Relaxed structures: K3BP2

One point defect at a time was put into K3BP2: B vacancy; P vacancy; Ar interstitial. The perfect cell has 24 atoms. Its lattice was held, and the atoms relaxed.

A neutral B vacancy in K3BP2 (C2/c), 24-atom cell, spin-polarized, relaxed in HSE06:
23
Lattice="0 8.9136 0 -9.4012 0 -0.0415 1.4965 4.4568 8.396" pbc="T T T"
K -6.73 0.482 0.133
K -2.126 4.876 0.207
P -8.656 6.933 1.191
P -4.601 2.529 1.453
K -0.801 1.35 2.094
K -5.502 5.872 2.073
B -0.801 6.963 2.094
P -6.403 2.529 2.693
P -2.347 6.933 2.956
K 0.523 4.876 3.98
K -4.273 9.396 4.013
K -3.636 3.971 4.309
K -8.263 8.463 4.322
P -5.713 6.383 5.412
P -0.737 10.969 5.351
B -2.273 10.863 6.221
K -6.974 11.94 6.198
B -7.234 6.406 6.321
K -2.532 7.483 6.344
P -3.794 10.84 7.13
P 0.631 6.512 7.233
K -5.871 8.428 8.233
K -1.244 12.92 8.22

A neutral B vacancy in K3BP2 (C2/c), 24-atom cell, spin-polarized, relaxed in PBEsol:
23
Lattice="0 8.7742 0 -9.2953 0 -0.0199 1.4607 4.3871 8.2691" pbc="T T T"
K -6.654 0.477 0.133
K -2.103 4.797 0.216
P -8.542 6.829 1.179
P -4.544 2.504 1.429
K -0.797 1.322 2.065
K -5.444 5.781 2.055
B -0.797 6.862 2.065
P -6.345 2.504 2.681
P -2.347 6.829 2.93
K 0.51 4.797 3.914
K -4.235 9.251 3.976
K -3.584 3.915 4.265
K -8.157 8.332 4.265
P -5.629 6.28 5.327
P -0.724 10.779 5.28
B -2.269 10.679 6.145
K -6.917 11.762 6.123
B -7.159 6.292 6.234
K -2.511 7.375 6.256
P 0.591 6.392 7.119
P -3.799 10.667 7.051
K -5.844 8.302 8.114
K -1.271 12.719 8.113

A neutral B vacancy in K3BP2 (C2/c), 24-atom cell, spin-polarized, relaxed in r2SCAN:
23
Lattice="0 8.8594 0 -9.3607 0 0.0138 1.4407 4.4297 8.3825" pbc="T T T"
K -6.725 0.481 0.154
K -2.133 4.837 0.227
P -8.641 6.887 1.221
P -4.59 2.513 1.477
K -0.81 1.337 2.097
K -5.49 5.839 2.104
B -0.81 6.917 2.097
P -6.391 2.513 2.731
P -2.34 6.887 2.988
K 0.513 4.837 3.968
K -4.255 9.341 4.055
K -3.642 3.956 4.339
K -8.25 8.417 4.346
P -5.714 6.355 5.423
P -0.783 10.885 5.359
B -2.311 10.796 6.247
K -6.991 11.877 6.236
B -7.229 6.366 6.344
K -2.549 7.447 6.355
P 0.604 6.455 7.218
P -3.825 10.784 7.168
K -1.29 12.847 8.245
K -5.898 8.386 8.252

A neutral P vacancy in K3BP2 (C2/c), 24-atom cell, spin-polarized, relaxed in HSE06:
23
Lattice="0 8.9136 0 -9.4012 0 -0.0415 1.4965 4.4568 8.396" pbc="T T T"
K -6.752 0.457 0.155
K -2.018 4.939 0.247
P -3.913 2.463 1.177
P -8.845 7.001 1.246
K -0.751 1.425 2.051
B -5.446 2.511 2.056
K -5.725 5.864 2.21
B -0.97 6.995 2.187
P -6.974 2.481 2.953
P -2.518 6.881 3.036
K -4.213 9.477 4.036
K 0.272 4.855 4.062
K -8.261 8.44 4.284
K -3.951 4.193 4.548
P -0.931 10.802 5.459
B -6.679 6.21 5.769
K -2.193 7.571 6.281
B -2.474 10.87 6.324
K -7.219 11.91 6.291
P -8.094 6.355 6.898
P -4.015 10.969 7.191
K -5.856 8.387 8.151
K -1.198 12.957 8.206

A neutral P vacancy in K3BP2 (C2/c), 24-atom cell, spin-polarized, relaxed in PBEsol:
23
Lattice="0 8.7742 0 -9.2953 0 -0.0199 1.4607 4.3871 8.2691" pbc="T T T"
K -6.636 0.443 0.177
K -1.989 4.877 0.234
P -3.856 2.451 1.177
P -8.704 6.889 1.229
K -0.765 1.383 2.023
B -5.401 2.497 2.046
B -0.946 6.903 2.143
K -5.644 5.76 2.206
P -6.942 2.455 2.932
P -2.503 6.795 2.99
K 0.226 4.764 3.976
K -4.197 9.331 3.987
K -8.176 8.316 4.226
K -3.866 4.096 4.482
P -0.912 10.632 5.357
B -6.639 6.095 5.713
K -2.192 7.468 6.197
B -2.454 10.678 6.236
K -7.14 11.719 6.208
P -8.049 6.254 6.834
P -3.995 10.77 7.114
K -5.827 8.275 8.074
K -1.22 12.753 8.079

A neutral P vacancy in K3BP2 (C2/c), 24-atom cell, spin-polarized, relaxed in r2SCAN:
23
Lattice="0 8.8594 0 -9.3607 0 0.0138 1.4407 4.4297 8.3825" pbc="T T T"
K -6.722 0.459 0.192
K -2.01 4.904 0.234
P -3.924 2.456 1.198
P -8.806 6.957 1.284
K -0.768 1.411 2.049
B -5.447 2.497 2.096
K -5.693 5.814 2.232
B -0.965 6.951 2.182
P -6.965 2.466 3.01
P -2.505 6.84 3.047
K 0.247 4.818 4.055
K -4.232 9.401 4.072
K -8.268 8.394 4.324
K -3.943 4.138 4.548
P -0.974 10.746 5.437
B -6.691 6.19 5.839
K -2.218 7.531 6.295
B -2.499 10.805 6.335
K -7.223 11.845 6.327
P -8.129 6.328 6.95
P -4.024 10.899 7.229
K -5.885 8.347 8.203
K -1.218 12.882 8.206

A neutral Ar interstitial in K3BP2 (C2/c), 24-atom cell, relaxed in HSE06:
25
Lattice="0 8.9136 0 -9.4012 0 -0.0415 1.4965 4.4568 8.396" pbc="T T T"
K -7.051 3.824 0.16
K -2.381 4.658 0.533
P -4.278 1.644 0.653
P -8.786 6.462 1.051
B -5.701 1.667 1.698
K -0.931 1.382 2
K -5.539 7.483 1.972
B -0.831 6.741 2.071
P -7.122 1.677 2.749
Ar -4.975 4.565 2.787
P -2.278 7.05 3.03
K -4.058 9.777 4.021
K -8.436 4.631 4.052
K 0.675 8.175 4.141
P -0.917 10.974 5.243
K -3.155 4.727 5.34
P -5.68 7.03 5.378
K -7.138 10.185 6.199
B -7.191 6.819 6.261
K -2.41 7.821 6.261
B -2.357 10.888 6.267
P 0.667 6.622 7.155
P -3.825 10.832 7.241
K -5.891 4.663 7.962
K -0.77 12.675 8.104

A neutral Ar interstitial in K3BP2 (C2/c), 24-atom cell, relaxed in PBEsol:
25
Lattice="0 8.7742 0 -9.2953 0 -0.0199 1.4607 4.3871 8.2691" pbc="T T T"
K -6.969 3.763 0.17
K -2.38 4.583 0.533
P -4.224 1.604 0.602
P -8.679 6.349 1.052
B -5.646 1.628 1.657
K -0.934 1.354 1.963
B -0.838 6.636 2.045
K -5.488 7.345 1.972
P -7.064 1.645 2.722
Ar -4.873 4.446 2.825
P -2.295 6.967 2.993
K -8.348 4.56 4.006
K -4.026 9.66 3.959
K 0.647 8.048 4.076
P -0.9 10.798 5.158
K -3.088 4.693 5.349
P -5.604 6.946 5.301
K -7.066 10.016 6.117
B -7.125 6.718 6.176
K -2.401 7.732 6.154
B -2.344 10.719 6.186
P 0.614 6.511 7.035
P -3.817 10.664 7.163
K -5.851 4.578 7.842
K -0.759 12.459 7.989

A neutral Ar interstitial in K3BP2 (C2/c), 24-atom cell, relaxed in r2SCAN:
25
Lattice="0 8.8594 0 -9.3607 0 0.0138 1.4407 4.4297 8.3825" pbc="T T T"
K -7.034 3.804 0.2
K -2.419 4.633 0.552
P -4.27 1.626 0.68
P -8.759 6.442 1.099
B -5.686 1.66 1.736
K -0.946 1.354 2.002
K -5.535 7.443 2.01
B -0.838 6.7 2.077
P -7.1 1.676 2.797
Ar -4.971 4.558 2.774
P -2.281 6.997 3.048
K -4.057 9.698 4.05
K -8.416 4.622 4.092
K 0.645 8.145 4.142
P -0.95 10.911 5.245
K -3.188 4.695 5.346
P -5.69 6.971 5.395
K -7.138 10.113 6.24
B -7.193 6.777 6.298
K -2.433 7.756 6.271
B -2.377 10.815 6.286
P 0.636 6.605 7.158
P -3.837 10.752 7.275
K -5.894 4.627 7.984
K -0.8 12.602 8.105
